Relaxed structures from a DFT study of interstitial B in MoSi2 (P6222)

They can include metastable forms and reference structures, such as a clean host or a free molecule. Learned potentials proposed many of the starting structures, and made any amorphous part.

A periodic cell (BMo24Si48, charge +3), relaxed in HSE06:
73
Lattice="0 -7.9397 -6.5772 0 -7.9397 6.5772 -9.1679 0 -6.5772" pbc="T T T"
Si -7.83 -8.557 -10.794
Mo -8.05 -9.9 -8.774
Si -5.701 -8.545 -8.777
Mo -5.739 -5.913 -8.788
Si -8 -4.591 -8.807
Si -8.053 -7.216 -8.748
Si -9.059 -14.339 -6.813
Si -6.853 -13.147 -6.604
Mo -4.594 -11.872 -6.595
Si -6.873 -10.568 -6.6
Si -4.599 -9.207 -6.608
Mo -6.883 -7.902 -6.601
Mo -2.269 -7.936 -6.605
Si -4.586 -6.612 -6.603
Si -6.888 -5.229 -6.601
Si -6.88 -2.628 -6.609
B -0.017 -7.899 -5.514
Si -5.69 -15.166 -4.414
Mo -8.023 -13.901 -4.421
Si -5.755 -12.523 -4.396
Si -8.009 -11.237 -4.419
Si -3.44 -11.219 -4.398
Mo -5.742 -9.889 -4.419
Mo -1.175 -9.838 -4.418
Si -8.047 -8.563 -4.431
Si -3.506 -8.576 -4.412
Si -5.731 -7.249 -4.413
Mo -8.046 -5.911 -4.421
Mo -3.44 -5.929 -4.405
Si -5.779 -4.575 -4.412
Si -1.166 -4.596 -4.417
Si -8.029 -3.267 -4.418
Si -3.418 -3.288 -4.413
Mo -5.758 -1.933 -4.41
Si -1.367 -7.244 -4.216
Si -8.03 -7.269 -2.28
Si -3.473 -15.191 -2.215
Mo -1.179 -13.855 -2.244
Si -3.442 -12.525 -2.21
Si -5.756 -11.219 -2.212
Si -1.199 -11.214 -2.231
Mo -8.021 -9.89 -2.246
Mo -3.458 -9.892 -2.212
Si -5.726 -8.553 -2.214
Si -1.145 -8.586 -2.171
Si -3.498 -7.261 -2.201
Mo -5.738 -5.912 -2.23
Mo -1.147 -5.903 -2.194
Si -8.001 -4.571 -2.244
Si -3.44 -4.582 -2.212
Si -5.757 -3.282 -2.214
Si -1.196 -3.294 -2.244
Mo -3.459 -1.953 -2.23
Si -0.125 -1.462 -0.231
Si -2.314 -13.178 -0.031
Mo -4.596 -11.873 -0.004
Mo -0.015 -11.888 -0.033
Si -2.304 -10.577 -0.024
Si -4.606 -9.193 -0.026
Si -0.017 -9.194 -0.014
Mo -6.922 -7.869 -0.026
Mo -2.308 -7.903 -0.024
Si -4.592 -6.597 -0.031
Si -0.007 -6.612 -0.011
Si -2.319 -5.236 -0.021
Mo -0.01 -3.915 -0.031
Si -2.336 -2.654 -0.027
Si -1.149 -7.24 2.147
Mo -1.153 -9.889 2.156
Si -3.465 -8.553 2.166
Mo -3.456 -5.911 2.161
Si -1.187 -4.565 2.16
Si -1.168 -8.537 4.302

A periodic cell (BMo24Si48, charge +2, net moment 1 μB), relaxed in HSE06:
73
Lattice="0 -7.9397 -6.5772 0 -7.9397 6.5772 -9.1679 0 -6.5772" pbc="T T T"
Si -7.836 -8.548 -10.802
Mo -8.041 -9.891 -8.773
Si -5.7 -8.54 -8.776
Si -8.055 -7.214 -8.759
Mo -5.737 -5.91 -8.782
Si -8.006 -4.592 -8.807
Si -9.063 -14.344 -6.801
Si -6.85 -13.149 -6.609
Mo -4.596 -11.872 -6.595
Si -6.871 -10.568 -6.599
Si -4.597 -9.2 -6.607
Mo -6.884 -7.9 -6.599
Mo -2.29 -7.921 -6.603
Si -4.585 -6.612 -6.603
Si -6.89 -5.228 -6.603
Si -6.883 -2.627 -6.611
B -0.016 -7.9 -5.514
Si -5.692 -15.163 -4.412
Mo -8.018 -13.871 -4.429
Si -5.761 -12.522 -4.397
Si -8.008 -11.237 -4.418
Si -3.434 -11.221 -4.4
Mo -5.739 -9.888 -4.417
Mo -1.179 -9.869 -4.427
Si -8.051 -8.559 -4.429
Si -3.503 -8.58 -4.41
Si -5.729 -7.251 -4.413
Mo -8.041 -5.909 -4.421
Mo -3.436 -5.936 -4.405
Si -5.78 -4.572 -4.411
Si -1.161 -4.597 -4.416
Si -8.033 -3.267 -4.417
Si -3.416 -3.291 -4.412
Mo -5.76 -1.928 -4.407
Si -1.361 -7.253 -4.224
Si -8.037 -7.27 -2.268
Si -3.469 -15.188 -2.214
Mo -1.165 -13.854 -2.248
Si -3.439 -12.524 -2.211
Si -5.759 -11.22 -2.211
Si -1.193 -11.212 -2.23
Mo -8.032 -9.89 -2.249
Mo -3.462 -9.894 -2.205
Si -5.731 -8.557 -2.213
Si -1.142 -8.588 -2.181
Si -3.499 -7.265 -2.2
Mo -5.738 -5.91 -2.233
Mo -1.157 -5.914 -2.194
Si -7.996 -4.566 -2.242
Si -3.441 -4.584 -2.213
Si -5.756 -3.28 -2.214
Si -1.202 -3.298 -2.243
Mo -3.46 -1.954 -2.232
Si -0.127 -1.458 -0.222
Si -2.311 -13.176 -0.035
Mo -4.595 -11.872 0.002
Mo -0.008 -11.885 -0.034
Si -2.303 -10.577 -0.026
Si -4.607 -9.192 -0.025
Si -0.017 -9.19 -0.017
Mo -6.901 -7.882 -0.025
Mo -2.309 -7.903 -0.021
Si -4.595 -6.603 -0.029
Si -0.009 -6.615 -0.015
Si -2.322 -5.236 -0.021
Mo -0.018 -3.916 -0.034
Si -2.341 -2.653 -0.032
Si -1.144 -7.245 2.148
Mo -1.155 -9.893 2.157
Si -3.466 -8.552 2.166
Mo -3.458 -5.915 2.163
Si -1.187 -4.566 2.16
Si -1.161 -8.535 4.312

A periodic cell (BMo24Si48, charge +1), relaxed in HSE06:
73
Lattice="0 -7.9397 -6.5772 0 -7.9397 6.5772 -9.1679 0 -6.5772" pbc="T T T"
B -9.151 -7.729 -12.126
Si -7.901 -8.563 -10.842
Mo -8.023 -9.876 -8.775
Si -5.709 -8.541 -8.775
Si -8.054 -7.219 -8.778
Mo -5.741 -5.911 -8.779
Si -8.012 -4.597 -8.805
Si -9.009 -14.282 -6.848
Si -6.83 -13.137 -6.614
Mo -4.598 -11.88 -6.6
Si -6.865 -10.564 -6.601
Si -4.59 -9.194 -6.602
Mo -6.882 -7.9 -6.595
Mo -2.3 -7.919 -6.589
Si -4.584 -6.614 -6.601
Si -6.895 -5.236 -6.606
Si -6.887 -2.639 -6.61
Si -5.703 -15.171 -4.402
Mo -8 -13.852 -4.427
Si -5.76 -12.519 -4.395
Si -8.008 -11.236 -4.413
Si -3.428 -11.229 -4.398
Mo -1.197 -9.958 -4.418
Mo -5.741 -9.886 -4.414
Si -8.053 -8.563 -4.429
Si -3.493 -8.596 -4.409
Si -5.722 -7.256 -4.412
Mo -8.04 -5.911 -4.42
Mo -3.435 -5.934 -4.405
Si -5.785 -4.568 -4.415
Si -1.155 -4.598 -4.416
Si -8.052 -3.268 -4.416
Si -3.415 -3.295 -4.409
Mo -5.77 -1.92 -4.413
Si -1.365 -7.288 -4.231
Mo -1.166 -13.857 -2.256
Si -8.037 -7.277 -2.277
Si -3.465 -15.192 -2.208
Si -3.44 -12.528 -2.207
Si -5.764 -11.22 -2.21
Si -1.2 -11.222 -2.228
Mo -8.042 -9.885 -2.234
Mo -3.48 -9.895 -2.19
Si -5.731 -8.558 -2.211
Si -1.138 -8.596 -2.194
Si -3.498 -7.269 -2.204
Mo -5.731 -5.906 -2.241
Mo -1.165 -5.923 -2.195
Si -7.984 -4.555 -2.25
Si -3.438 -4.59 -2.215
Si -5.751 -3.275 -2.219
Si -1.202 -3.301 -2.234
Mo -3.462 -1.955 -2.227
Si -0.112 -1.435 -0.152
Mo -0.006 -11.856 -0.051
Si -2.305 -13.181 -0.032
Mo -4.598 -11.877 0.006
Si -2.306 -10.578 -0.025
Si -4.614 -9.193 -0.022
Si -0.017 -9.185 -0.022
Mo -6.905 -7.877 -0.038
Mo -2.309 -7.906 -0.018
Si -4.596 -6.605 -0.029
Si -0.011 -6.62 -0.022
Si -2.324 -5.245 -0.017
Mo -0.024 -3.935 -0.036
Si -2.337 -2.661 -0.024
Mo -1.154 -9.898 2.162
Si -3.471 -8.555 2.169
Si -1.141 -7.259 2.153
Mo -3.468 -5.924 2.165
Si -1.186 -4.582 2.163
Si -1.147 -8.539 4.341

A periodic cell (BMo24Si48, net moment 1 μB), relaxed in HSE06:
73
Lattice="0 -7.9397 -6.5772 0 -7.9397 6.5772 -9.1679 0 -6.5772" pbc="T T T"
B -9.149 -7.751 -12.164
Si -7.913 -8.561 -10.858
Mo -8.028 -9.873 -8.777
Si -5.713 -8.541 -8.783
Si -8.062 -7.223 -8.782
Mo -5.733 -5.911 -8.774
Si -8.002 -4.587 -8.798
Si -8.993 -14.274 -6.843
Si -6.822 -13.145 -6.604
Mo -4.595 -11.875 -6.611
Si -6.865 -10.563 -6.604
Si -4.585 -9.2 -6.607
Mo -6.887 -7.899 -6.597
Mo -2.301 -7.938 -6.599
Si -4.585 -6.619 -6.603
Si -6.891 -5.228 -6.607
Mo -4.597 -3.939 -6.561
Si -6.892 -2.635 -6.609
Si -5.715 -15.163 -4.409
Mo -8 -13.82 -4.384
Si -5.766 -12.521 -4.392
Si -8.004 -11.23 -4.404
Si -3.427 -11.235 -4.39
Mo -1.236 -9.996 -4.366
Mo -5.742 -9.887 -4.411
Si -8.052 -8.562 -4.424
Si -3.486 -8.601 -4.406
Si -5.715 -7.257 -4.413
Mo -8.049 -5.91 -4.422
Mo -3.433 -5.932 -4.415
Si -5.793 -4.564 -4.415
Si -1.154 -4.601 -4.41
Si -8.067 -3.263 -4.416
Si -3.409 -3.299 -4.409
Mo -5.773 -1.92 -4.421
Si -1.342 -7.281 -4.245
Si -8.029 -7.273 -2.271
Mo -5.724 -5.897 -2.26
Si -3.469 -15.2 -2.207
Mo -1.166 -13.865 -2.246
Si -3.446 -12.537 -2.202
Si -5.763 -11.212 -2.205
Si -1.214 -11.234 -2.216
Mo -8.041 -9.885 -2.229
Mo -3.486 -9.898 -2.184
Si -5.723 -8.557 -2.215
Si -1.14 -8.595 -2.204
Si -3.491 -7.266 -2.209
Mo -1.17 -5.926 -2.197
Si -7.985 -4.555 -2.246
Si -3.438 -4.587 -2.219
Si -5.754 -3.275 -2.226
Si -1.202 -3.3 -2.23
Mo -3.465 -1.956 -2.241
Mo -6.85 -7.852 -0.057
Si -0.135 -1.439 -0.149
Si -2.297 -13.179 -0.029
Mo -0.01 -11.853 -0.046
Si -2.309 -10.58 -0.025
Si -4.61 -9.186 -0.031
Si -0.015 -9.18 -0.026
Mo -2.302 -7.904 -0.021
Si -4.601 -6.607 -0.036
Si -0.011 -6.619 -0.025
Si -2.329 -5.245 -0.016
Mo -0.011 -3.939 -0.04
Si -2.338 -2.66 -0.011
Mo -1.148 -9.895 2.156
Si -3.477 -8.55 2.164
Si -1.144 -7.257 2.155
Mo -3.472 -5.93 2.171
Si -1.188 -4.586 2.169
Si -1.148 -8.541 4.341

A periodic cell (BMo24Si48, charge -1), relaxed in HSE06:
73
Lattice="0 -7.9397 -6.5772 0 -7.9397 6.5772 -9.1679 0 -6.5772" pbc="T T T"
Si -8.033 -8.606 -10.962
Mo -8.018 -9.95 -8.769
Si -5.709 -8.61 -8.753
Si -8.043 -7.301 -8.77
Mo -5.737 -5.949 -8.773
Si -7.995 -4.57 -8.762
Mo -9.151 -11.93 -6.555
Si -6.857 -10.613 -6.577
Si -4.603 -9.253 -6.55
Mo -6.879 -7.963 -6.6
Si -4.595 -6.647 -6.563
Si -6.88 -5.235 -6.619
Si -6.859 -2.644 -6.552
Si -6.852 -13.223 -6.541
Mo -4.557 -11.865 -6.521
Mo -2.38 -7.96 -6.515
Mo -8.111 -5.965 -4.609
Si -5.709 -15.24 -4.364
Mo -8.027 -13.889 -4.357
Si -5.734 -12.548 -4.37
Si -3.413 -11.252 -4.362
Si -7.982 -11.239 -4.375
Mo -5.721 -9.918 -4.369
Si -8.048 -8.585 -4.447
Si -1.146 -7.316 -4.353
Si -5.727 -7.24 -4.367
Mo -3.448 -5.943 -4.366
Si -5.758 -4.652 -4.355
Si -1.164 -4.613 -4.359
Si -8.002 -3.347 -4.381
Si -3.441 -3.331 -4.367
Mo -5.708 -1.996 -4.361
Mo -1.132 -9.939 -4.343
Si -3.481 -8.588 -4.35
Si -7.57 -7.159 -2.567
Si -3.495 -15.232 -2.159
Mo -1.133 -13.946 -2.151
Si -3.399 -12.573 -2.178
Si -1.151 -11.291 -2.184
Si -5.749 -11.246 -2.187
Mo -7.972 -9.859 -2.218
Mo -3.415 -9.945 -2.174
Si -5.613 -8.59 -2.16
Si -1.11 -8.614 -2.174
Si -3.409 -7.296 -2.156
Mo -1.14 -5.955 -2.178
Si -7.957 -4.672 -2.203
Si -3.385 -4.612 -2.158
Si -5.74 -3.354 -2.168
Si -1.177 -3.291 -2.184
Mo -3.44 -1.985 -2.187
Mo -5.568 -5.992 -2.011
B -8.786 -7.77 -1.292
Si -0.022 -6.678 -0.051
Si -2.328 -13.229 0.019
Mo -4.579 -11.912 -0.001
Si -2.273 -10.629 0.015
Si -4.567 -9.256 0.029
Si -0.005 -9.26 -0.013
Mo -2.274 -7.973 0.026
Si -2.284 -5.245 0.014
Mo -0.005 -3.865 -0.035
Si -2.296 -2.636 0.025
Mo -6.819 -7.979 0.052
Si -4.522 -6.671 0.059
Si -0.032 -1.318 0.054
Si -0.103 -14.468 0.153
Mo -1.134 -9.934 2.2
Si -3.446 -8.595 2.207
Si -1.112 -7.293 2.188
Mo -3.415 -5.957 2.218
Si -1.155 -4.634 2.185
Si -1.253 -8.592 4.346

A periodic cell (BMo24Si48, charge +3), relaxed in DD-RSH-CAM:
73
Lattice="0 -7.9397 -6.5772 0 -7.9397 6.5772 -9.1679 0 -6.5772" pbc="T T T"
Si -7.83 -8.558 -10.794
Mo -8.05 -9.902 -8.773
Si -5.703 -8.546 -8.778
Mo -5.74 -5.914 -8.789
Si -8.001 -4.592 -8.807
Si -8.053 -7.216 -8.748
Si -9.06 -14.337 -6.814
Si -6.853 -13.148 -6.603
Mo -4.594 -11.872 -6.593
Si -6.872 -10.567 -6.6
Si -4.598 -9.208 -6.608
Mo -6.883 -7.902 -6.6
Mo -2.267 -7.932 -6.603
Si -4.585 -6.61 -6.603
Si -6.888 -5.231 -6.601
Si -6.88 -2.627 -6.61
B -0.017 -7.899 -5.514
Si -5.692 -15.165 -4.414
Mo -8.028 -13.9 -4.423
Si -5.755 -12.523 -4.395
Si -8.011 -11.237 -4.42
Si -3.44 -11.218 -4.398
Mo -5.743 -9.89 -4.419
Mo -1.171 -9.838 -4.42
Si -8.046 -8.564 -4.431
Si -3.505 -8.576 -4.413
Si -5.733 -7.248 -4.413
Mo -8.046 -5.911 -4.422
Mo -3.443 -5.926 -4.407
Si -5.777 -4.576 -4.411
Si -1.166 -4.596 -4.416
Si -8.029 -3.267 -4.418
Si -3.419 -3.286 -4.413
Mo -5.756 -1.935 -4.412
Si -1.368 -7.242 -4.216
Si -8.029 -7.27 -2.279
Si -3.472 -15.19 -2.215
Mo -1.179 -13.854 -2.247
Si -3.443 -12.525 -2.211
Si -5.755 -11.219 -2.212
Si -1.198 -11.213 -2.231
Mo -8.02 -9.891 -2.249
Mo -3.458 -9.891 -2.213
Si -5.726 -8.554 -2.214
Si -1.145 -8.587 -2.171
Si -3.497 -7.259 -2.202
Mo -5.739 -5.912 -2.229
Mo -1.147 -5.902 -2.193
Si -8.003 -4.572 -2.243
Si -3.441 -4.583 -2.212
Si -5.756 -3.282 -2.213
Si -1.195 -3.293 -2.243
Mo -3.458 -1.953 -2.229
Si -0.124 -1.464 -0.231
Si -2.314 -13.179 -0.032
Mo -4.596 -11.873 -0.003
Mo -0.016 -11.884 -0.031
Si -2.304 -10.575 -0.025
Si -4.606 -9.194 -0.026
Si -0.017 -9.195 -0.014
Mo -6.923 -7.873 -0.024
Mo -2.308 -7.903 -0.022
Si -4.592 -6.596 -0.031
Si -0.007 -6.611 -0.012
Si -2.32 -5.237 -0.021
Mo -0.009 -3.919 -0.029
Si -2.335 -2.653 -0.026
Si -1.15 -7.239 2.147
Mo -1.153 -9.889 2.156
Si -3.463 -8.554 2.166
Mo -3.456 -5.91 2.161
Si -1.185 -4.566 2.159
Si -1.169 -8.537 4.302

A periodic cell (BMo24Si48, charge +2, net moment 1 μB), relaxed in DD-RSH-CAM:
73
Lattice="0 -7.9397 -6.5772 0 -7.9397 6.5772 -9.1679 0 -6.5772" pbc="T T T"
Si -7.835 -8.551 -10.801
Mo -8.041 -9.892 -8.772
Si -5.701 -8.541 -8.777
Si -8.055 -7.213 -8.759
Mo -5.737 -5.912 -8.782
Si -8.007 -4.593 -8.807
Si -9.064 -14.342 -6.802
Si -6.851 -13.15 -6.608
Mo -4.596 -11.872 -6.593
Si -6.87 -10.567 -6.599
Si -4.596 -9.201 -6.607
Mo -6.884 -7.9 -6.597
Mo -2.287 -7.918 -6.601
Si -4.585 -6.61 -6.603
Si -6.89 -5.229 -6.604
Si -6.882 -2.627 -6.612
B -0.016 -7.9 -5.515
Si -5.694 -15.163 -4.412
Mo -8.023 -13.873 -4.431
Si -5.76 -12.523 -4.397
Si -8.01 -11.236 -4.418
Si -3.434 -11.22 -4.399
Mo -5.739 -9.888 -4.418
Mo -1.175 -9.868 -4.43
Si -8.05 -8.559 -4.429
Si -3.502 -8.58 -4.41
Si -5.73 -7.251 -4.413
Mo -8.042 -5.909 -4.421
Mo -3.439 -5.934 -4.408
Si -5.778 -4.573 -4.41
Si -1.161 -4.597 -4.415
Si -8.034 -3.267 -4.416
Si -3.417 -3.29 -4.411
Mo -5.757 -1.93 -4.409
Si -1.362 -7.251 -4.224
Mo -1.166 -13.854 -2.251
Mo -8.031 -9.89 -2.252
Si -8.037 -7.27 -2.268
Si -3.468 -15.188 -2.214
Si -3.44 -12.524 -2.211
Si -5.757 -11.219 -2.211
Si -1.192 -11.211 -2.23
Mo -3.462 -9.892 -2.206
Si -5.731 -8.557 -2.213
Si -1.143 -8.589 -2.181
Si -3.498 -7.264 -2.201
Mo -5.739 -5.91 -2.233
Mo -1.157 -5.913 -2.193
Si -7.997 -4.567 -2.241
Si -3.442 -4.585 -2.212
Si -5.755 -3.28 -2.214
Si -1.201 -3.297 -2.242
Mo -3.46 -1.954 -2.232
Si -0.126 -1.46 -0.223
Si -2.311 -13.176 -0.036
Mo -4.595 -11.872 0.003
Mo -0.008 -11.881 -0.032
Si -2.303 -10.575 -0.026
Si -4.607 -9.193 -0.026
Si -0.017 -9.191 -0.017
Mo -6.904 -7.886 -0.022
Mo -2.308 -7.903 -0.019
Si -4.595 -6.602 -0.03
Si -0.008 -6.613 -0.015
Si -2.323 -5.237 -0.021
Mo -0.017 -3.92 -0.032
Si -2.34 -2.652 -0.031
Si -1.145 -7.244 2.148
Mo -1.155 -9.892 2.156
Si -3.465 -8.552 2.166
Mo -3.458 -5.915 2.162
Si -1.185 -4.566 2.16
Si -1.162 -8.536 4.312

A periodic cell (BMo24Si48, charge +1), relaxed in DD-RSH-CAM:
73
Lattice="0 -7.9397 -6.5772 0 -7.9397 6.5772 -9.1679 0 -6.5772" pbc="T T T"
B -9.152 -7.734 -12.125
Si -7.898 -8.565 -10.84
Mo -8.024 -9.878 -8.774
Si -5.71 -8.542 -8.776
Si -8.054 -7.218 -8.778
Mo -5.74 -5.913 -8.779
Si -8.013 -4.598 -8.806
Si -9.011 -14.282 -6.848
Si -6.831 -13.139 -6.613
Mo -4.596 -11.88 -6.598
Si -6.864 -10.563 -6.601
Si -4.59 -9.194 -6.603
Mo -6.882 -7.9 -6.595
Mo -2.297 -7.916 -6.586
Si -4.583 -6.612 -6.601
Si -6.894 -5.237 -6.607
Si -6.887 -2.639 -6.611
Si -5.705 -15.171 -4.403
Mo -8.006 -13.855 -4.431
Si -5.761 -12.52 -4.394
Si -8.009 -11.236 -4.413
Si -3.429 -11.227 -4.398
Mo -1.191 -9.952 -4.42
Mo -5.741 -9.885 -4.416
Si -8.052 -8.564 -4.43
Si -3.493 -8.595 -4.409
Si -5.724 -7.255 -4.412
Mo -8.041 -5.911 -4.42
Mo -3.436 -5.932 -4.408
Si -5.783 -4.569 -4.414
Si -1.155 -4.598 -4.415
Si -8.051 -3.268 -4.416
Si -3.417 -3.294 -4.409
Mo -5.767 -1.922 -4.414
Si -1.365 -7.285 -4.229
Mo -1.167 -13.856 -2.258
Si -8.036 -7.278 -2.278
Si -3.464 -15.191 -2.209
Si -3.441 -12.528 -2.207
Si -5.763 -11.219 -2.211
Si -1.199 -11.221 -2.228
Mo -8.043 -9.886 -2.237
Mo -3.479 -9.894 -2.191
Si -5.732 -8.559 -2.211
Si -1.138 -8.596 -2.192
Si -3.497 -7.268 -2.204
Mo -5.732 -5.906 -2.24
Mo -1.167 -5.922 -2.193
Si -7.985 -4.557 -2.248
Si -3.438 -4.591 -2.214
Si -5.751 -3.275 -2.219
Si -1.201 -3.3 -2.234
Mo -3.461 -1.955 -2.227
Si -0.11 -1.438 -0.155
Si -2.305 -13.181 -0.033
Mo -4.598 -11.877 0.007
Mo -0.007 -11.853 -0.048
Si -2.306 -10.576 -0.025
Si -4.614 -9.194 -0.022
Si -0.017 -9.186 -0.022
Mo -6.908 -7.88 -0.035
Mo -2.308 -7.905 -0.017
Si -4.596 -6.605 -0.029
Si -0.01 -6.618 -0.021
Si -2.325 -5.246 -0.017
Mo -0.024 -3.935 -0.033
Si -2.336 -2.659 -0.025
Mo -1.154 -9.896 2.161
Si -3.47 -8.555 2.169
Si -1.142 -7.258 2.153
Mo -3.468 -5.924 2.164
Si -1.185 -4.582 2.163
Si -1.148 -8.539 4.34

A periodic cell (BMo24Si48, net moment 1 μB), relaxed in DD-RSH-CAM:
73
Lattice="0 -7.9397 -6.5772 0 -7.9397 6.5772 -9.1679 0 -6.5772" pbc="T T T"
B -9.153 -7.767 -12.149
Si -7.904 -8.563 -10.845
Mo -8.026 -9.877 -8.774
Si -5.708 -8.542 -8.779
Si -8.06 -7.221 -8.778
Mo -5.733 -5.911 -8.776
Si -8.006 -4.593 -8.802
Si -9.011 -14.282 -6.837
Si -6.83 -13.142 -6.606
Mo -4.595 -11.876 -6.608
Si -6.866 -10.561 -6.604
Si -4.584 -9.201 -6.605
Mo -6.888 -7.899 -6.599
Mo -2.29 -7.932 -6.589
Si -4.58 -6.616 -6.602
Si -6.894 -5.231 -6.61
Si -6.889 -2.636 -6.611
Si -5.71 -15.167 -4.404
Mo -8.008 -13.844 -4.401
Si -5.766 -12.521 -4.393
Si -8.006 -11.235 -4.413
Si -3.427 -11.231 -4.394
Mo -1.213 -9.968 -4.386
Mo -5.741 -9.889 -4.412
Si -8.052 -8.563 -4.426
Si -3.491 -8.593 -4.405
Si -5.721 -7.257 -4.415
Mo -8.043 -5.911 -4.422
Mo -3.436 -5.931 -4.41
Si -5.786 -4.568 -4.415
Si -1.155 -4.6 -4.413
Si -8.057 -3.266 -4.416
Si -3.414 -3.298 -4.411
Mo -5.774 -1.922 -4.416
Si -1.347 -7.276 -4.237
Mo -1.161 -13.859 -2.253
Si -8.035 -7.275 -2.271
Mo -5.73 -5.902 -2.251
Si -3.463 -15.195 -2.206
Si -3.444 -12.532 -2.205
Si -5.762 -11.214 -2.208
Si -1.206 -11.223 -2.221
Mo -8.041 -9.889 -2.237
Mo -3.485 -9.894 -2.187
Si -5.73 -8.558 -2.214
Si -1.139 -8.596 -2.195
Si -3.493 -7.263 -2.205
Mo -1.169 -5.923 -2.196
Si -7.987 -4.559 -2.246
Si -3.439 -4.587 -2.217
Si -5.753 -3.274 -2.222
Si -1.203 -3.3 -2.234
Mo -3.461 -1.955 -2.241
Si -0.127 -1.444 -0.161
Si -2.3 -13.178 -0.031
Mo -4.596 -11.876 0.009
Mo -0.017 -11.86 -0.045
Si -2.307 -10.578 -0.026
Si -4.614 -9.187 -0.026
Si -0.016 -9.181 -0.024
Mo -6.877 -7.858 -0.038
Mo -2.307 -7.904 -0.019
Si -4.601 -6.607 -0.031
Si -0.009 -6.62 -0.024
Si -2.329 -5.244 -0.018
Mo -0.009 -3.934 -0.037
Si -2.336 -2.658 -0.021
Mo -1.151 -9.893 2.157
Si -3.473 -8.55 2.165
Si -1.143 -7.256 2.153
Mo -3.47 -5.929 2.168
Si -1.187 -4.579 2.162
Si -1.147 -8.54 4.337

A periodic cell (BMo24Si48, charge -1), relaxed in DD-RSH-CAM:
73
Lattice="0 -7.9397 -6.5772 0 -7.9397 6.5772 -9.1679 0 -6.5772" pbc="T T T"
Si -8.03 -8.606 -10.962
Mo -8.02 -9.947 -8.77
Si -5.71 -8.61 -8.753
Si -8.042 -7.3 -8.769
Mo -5.737 -5.949 -8.773
Si -7.997 -4.571 -8.762
Mo -9.15 -11.929 -6.553
Si -6.856 -10.612 -6.577
Si -4.603 -9.254 -6.551
Mo -6.878 -7.96 -6.596
Si -4.592 -6.646 -6.564
Si -6.88 -5.236 -6.618
Si -6.859 -2.643 -6.553
Si -6.852 -13.225 -6.543
Mo -4.556 -11.867 -6.52
Mo -2.377 -7.96 -6.515
Mo -8.106 -5.964 -4.602
Si -5.71 -15.239 -4.365
Mo -8.027 -13.888 -4.357
Si -5.732 -12.549 -4.37
Si -3.414 -11.252 -4.361
Si -7.984 -11.239 -4.374
Mo -5.723 -9.919 -4.37
Si -8.048 -8.588 -4.447
Si -1.148 -7.316 -4.351
Si -5.726 -7.242 -4.368
Mo -3.447 -5.944 -4.367
Si -5.755 -4.649 -4.357
Si -1.163 -4.613 -4.358
Si -8.002 -3.345 -4.381
Si -3.441 -3.33 -4.367
Mo -5.708 -1.994 -4.363
Mo -1.132 -9.939 -4.344
Si -3.479 -8.589 -4.35
Si -7.573 -7.162 -2.564
Si -3.494 -15.23 -2.161
Mo -1.13 -13.948 -2.151
Si -3.399 -12.574 -2.178
Si -1.15 -11.291 -2.183
Si -5.749 -11.246 -2.186
Mo -7.976 -9.858 -2.216
Mo -3.416 -9.946 -2.174
Si -5.613 -8.594 -2.159
Si -1.111 -8.615 -2.173
Si -3.408 -7.295 -2.157
Mo -1.138 -5.956 -2.178
Si -7.959 -4.671 -2.203
Si -3.384 -4.612 -2.158
Si -5.74 -3.352 -2.168
Si -1.176 -3.29 -2.184
Mo -3.443 -1.985 -2.183
Mo -5.57 -5.988 -2.023
B -8.792 -7.774 -1.289
Si -0.021 -6.676 -0.05
Si -2.328 -13.229 0.018
Mo -4.579 -11.912 -0.001
Si -2.273 -10.627 0.014
Si -4.568 -9.256 0.028
Si -0.005 -9.26 -0.013
Mo -6.823 -7.974 0.047
Mo -2.274 -7.972 0.027
Si -2.284 -5.247 0.014
Mo -0.005 -3.869 -0.032
Si -2.295 -2.638 0.025
Si -4.522 -6.669 0.057
Si -0.033 -1.323 0.056
Si -0.102 -14.465 0.156
Mo -1.134 -9.934 2.195
Si -3.445 -8.595 2.207
Si -1.112 -7.293 2.187
Mo -3.414 -5.956 2.217
Si -1.154 -4.635 2.187
Si -1.256 -8.598 4.343
